Relaxed structures: HfTi3C2Si2

One point defect at a time was put into HfTi3C2Si2: C vacancy (next to 1 Hf and 5 Ti); Si vacancy (10-fold site); Ti vacancy (site 3 of 3). The perfect cell has 32 atoms. Its lattice was held, and the atoms relaxed.

HfTi3C2Si2 (Pm), relaxed in r2SCAN:
{"group": "Pm", "cell": {"a": 5.345, "b": 3.139, "c": 6.581, "beta": 91.56}, "sites": [["C", "1a", 0.255, 0, 0.0125], ["C", "1b", 0.7485, 0.5, 0.9994], ["Hf", "1a", 0.575, 0, 0.7975], ["Si", "1a", 0.1713, 0, 0.5116], ["Si", "1b", 0.8197, 0.5, 0.4857], ["Ti", "1a", 0.9174, 0, 0.1701], ["Ti", "1b", 0.0837, 0.5, 0.8366], ["Ti", "1b", 0.4293, 0.5, 0.1866]]}

HfTi3C2Si2 (Pm), relaxed in PBEsol:
{"group": "Pm", "cell": {"a": 5.309, "b": 3.081, "c": 6.581, "beta": 91.42}, "sites": [["C", "1a", 0.254, 0, 0.0117], ["C", "1b", 0.7488, 0.5, 0.0006], ["Hf", "1a", 0.5755, 0, 0.7988], ["Si", "1a", 0.1799, 0, 0.5087], ["Si", "1b", 0.814, 0.5, 0.486], ["Ti", "1a", 0.9174, 0, 0.1709], ["Ti", "1b", 0.0835, 0.5, 0.8355], ["Ti", "1b", 0.4271, 0.5, 0.1878]]}

A neutral C vacancy (next to 1 Hf and 5 Ti) in HfTi3C2Si2 (Pm), 32-atom cell, relaxed in r2SCAN:
31
Lattice="-5.3448 -6.2773 -0.0709 -5.3448 6.2773 -0.0709 5.2535 0 -6.5097" pbc="T T T"
C -1.419 -4.72 -6.555
C -1.419 4.72 -6.555
Ti 0.361 -4.572 -5.452
Ti 0.351 -1.521 -5.521
Ti 0.351 1.521 -5.521
Ti 0.361 4.572 -5.452
Hf -2.423 0 -5.362
Hf -2.347 -3.116 -5.26
Hf -2.347 3.116 -5.26
Hf 3.052 0 -5.155
Si -4.576 0 -3.516
Si -4.517 -3.325 -3.432
Si -4.517 3.325 -3.432
Si -6.315 -1.672 -3.267
Si 1.033 0 -3.262
Si -6.315 1.672 -3.267
Si -1.085 -1.314 -3.22
Si -1.085 1.314 -3.22
Ti -3.042 -4.573 -1.36
Ti -3.042 4.573 -1.36
Ti -5.81 -3.169 -1.194
Ti -3.034 -1.544 -1.238
Ti -5.821 0 -1.225
Ti -3.034 1.544 -1.238
Ti -5.81 3.169 -1.194
Ti -0.362 0 -1.04
C -3.98 -3.077 -0.145
C -6.707 -1.57 -0.11
C -3.968 0 -0.133
C -6.707 1.57 -0.11
C -3.98 3.077 -0.145

A neutral C vacancy (next to 1 Hf and 5 Ti) in HfTi3C2Si2 (Pm), 32-atom cell, relaxed in PBEsol:
31
Lattice="-5.3081 -6.1617 -0.0648 -5.3081 6.1617 -0.0648 5.2251 0 -6.5162" pbc="T T T"
C -1.408 -4.631 -6.57
C -1.408 4.631 -6.57
Ti 0.358 -1.506 -5.512
Ti 0.358 1.506 -5.512
Ti 0.356 -4.522 -5.446
Ti 0.356 4.522 -5.446
Hf -2.328 -3.061 -5.27
Hf -2.381 0 -5.349
Hf -2.328 3.061 -5.27
Hf 3.018 0 -5.18
Si -4.462 0 -3.459
Si -4.428 -3.219 -3.407
Si -4.428 3.219 -3.407
Si -6.303 -1.62 -3.265
Si 1.036 0 -3.268
Si -6.303 1.62 -3.265
Si -1.085 -1.334 -3.216
Si -1.085 1.334 -3.216
Ti -3.018 -4.511 -1.362
Ti -3.018 4.511 -1.362
Ti -3.037 -1.529 -1.254
Ti -3.037 1.529 -1.254
Ti -5.766 -3.108 -1.19
Ti -5.766 0 -1.215
Ti -5.766 3.108 -1.19
Ti -0.386 0 -1.058
C -3.959 -3.048 -0.131
C -6.657 -1.542 -0.106
C -3.949 0 -0.123
C -6.657 1.542 -0.106
C -3.959 3.048 -0.131

A neutral Si vacancy (10-fold site) in HfTi3C2Si2 (Pm), 32-atom cell, relaxed in r2SCAN:
31
Lattice="-5.3448 -6.2773 -0.0709 -5.3448 6.2773 -0.0709 5.2535 0 -6.5097" pbc="T T T"
C 3.893 -1.555 -6.485
C 1.264 0 -6.544
C 3.893 1.555 -6.485
Ti 0.381 -4.699 -5.5
Ti 0.349 -1.587 -5.528
Ti 0.349 1.587 -5.528
Ti 0.381 4.699 -5.5
Hf -2.368 0 -5.369
Hf -2.345 -3.139 -5.237
Hf -2.345 3.139 -5.237
Hf 3.046 0 -5.147
Si -4.5 0 -3.47
Si -4.505 -3.38 -3.428
Si -4.505 3.38 -3.428
Si -6.279 -1.652 -3.255
Si -6.279 1.652 -3.255
Si -1.02 -1.279 -3.241
Si -1.02 1.279 -3.241
Ti -3.046 -4.631 -1.28
Ti -3.046 4.631 -1.28
Ti -5.82 -3.189 -1.196
Ti -3.075 -1.551 -1.246
Ti -5.788 0 -1.218
Ti -3.075 1.551 -1.246
Ti -5.82 3.189 -1.196
Ti -0.501 0 -1.075
C -9.335 0 -0.344
C -3.986 -3.126 -0.131
C -6.684 -1.588 -0.109
C -6.684 1.588 -0.109
C -3.986 3.126 -0.131

A neutral Si vacancy (10-fold site) in HfTi3C2Si2 (Pm), 32-atom cell, relaxed in PBEsol:
31
Lattice="-5.3081 -6.1617 -0.0648 -5.3081 6.1617 -0.0648 5.2251 0 -6.5162" pbc="T T T"
C 1.257 0 -6.553
C 3.875 -1.526 -6.503
C 3.875 1.526 -6.503
Ti 0.382 -4.622 -5.497
Ti 0.352 -1.562 -5.513
Ti 0.352 1.562 -5.513
Ti 0.382 4.622 -5.497
Hf -2.338 0 -5.36
Hf -2.32 -3.08 -5.248
Hf 3.019 0 -5.163
Hf -2.32 3.08 -5.248
Si -4.42 -3.279 -3.403
Si -4.406 0 -3.436
Si -4.42 3.279 -3.403
Si -6.267 -1.605 -3.254
Si -6.267 1.605 -3.254
Si -1.033 -1.307 -3.236
Si -1.033 1.307 -3.236
Ti -3.03 -4.556 -1.28
Ti -3.068 -1.527 -1.256
Ti -3.068 1.527 -1.256
Ti -3.03 4.556 -1.28
Ti -5.773 -3.125 -1.195
Ti -5.746 0 -1.208
Ti -5.773 3.125 -1.195
Ti -0.493 0 -1.095
C -9.274 0 -0.314
C -3.962 -3.075 -0.121
C -6.636 -1.557 -0.106
C -6.636 1.557 -0.106
C -3.962 3.075 -0.121

A neutral Ti vacancy (site 3 of 3) in HfTi3C2Si2 (Pm), 32-atom cell, relaxed in r2SCAN:
31
Lattice="-5.3448 -6.2773 -0.0709 -5.3448 6.2773 -0.0709 5.2535 0 -6.5097" pbc="T T T"
C -1.399 -4.691 -6.579
C -1.399 1.553 -6.579
C -1.474 4.708 -6.53
Ti -4.936 1.584 -5.563
Ti 0.409 1.555 -5.492
Ti 0.367 4.708 -5.496
Hf -2.323 -3.099 -5.319
Hf -2.323 -0.04 -5.319
Hf -2.377 3.112 -5.261
Hf 2.967 0.027 -5.19
Si -4.5 3.381 -3.463
Si -4.476 -3.146 -3.439
Si 0.845 -0.242 -3.392
Si -4.476 0.008 -3.439
Si -6.315 -1.569 -3.27
Si -6.305 1.658 -3.287
Si -1.293 -1.569 -3.166
Si -0.96 1.48 -3.217
Ti -8.378 1.537 -1.363
Ti -3.033 1.601 -1.292
Ti -3.11 4.708 -1.32
Ti -5.749 -3.099 -1.159
Ti -5.749 -0.04 -1.159
Ti -5.817 3.161 -1.174
Ti -3.121 -1.569 -1.147
Ti -0.472 -0.022 -1.103
C -3.935 -3.224 -0.169
C -9.328 -0.002 -0.221
C -3.935 0.085 -0.169
C -3.983 3.141 -0.15
C -6.716 -1.569 -0.137

A neutral Ti vacancy (site 3 of 3) in HfTi3C2Si2 (Pm), 32-atom cell, relaxed in PBEsol:
31
Lattice="-5.3081 -6.1617 -0.0648 -5.3081 6.1617 -0.0648 5.2251 0 -6.5162" pbc="T T T"
C -1.39 -4.611 -6.587
C -1.39 1.53 -6.587
C 3.862 -1.54 -6.492
Ti -4.904 1.544 -5.555
Ti 0.404 1.537 -5.491
Ti 0.369 4.621 -5.498
Hf -2.291 -3.047 -5.317
Hf -2.291 -0.034 -5.317
Hf -2.36 3.065 -5.279
Hf 2.948 0.016 -5.214
Si -4.369 -3.041 -3.4
Si 0.886 -0.149 -3.369
Si -4.369 -0.04 -3.4
Si -4.422 3.229 -3.434
Si -6.324 -1.54 -3.274
Si -6.296 1.566 -3.278
Si -1.256 -1.54 -3.168
Si -0.988 1.515 -3.213
Ti -3.028 -4.658 -1.294
Ti -3.028 1.577 -1.294
Ti -3.087 4.621 -1.319
Ti -5.717 -3.045 -1.158
Ti -3.11 -1.54 -1.165
Ti -5.717 -0.036 -1.158
Ti -5.774 3.094 -1.183
Ti -0.465 -0.014 -1.118
C -9.265 -0.006 -0.201
C -3.931 -3.15 -0.149
C -6.667 -1.54 -0.127
C -3.931 0.069 -0.149
C -3.957 3.087 -0.136
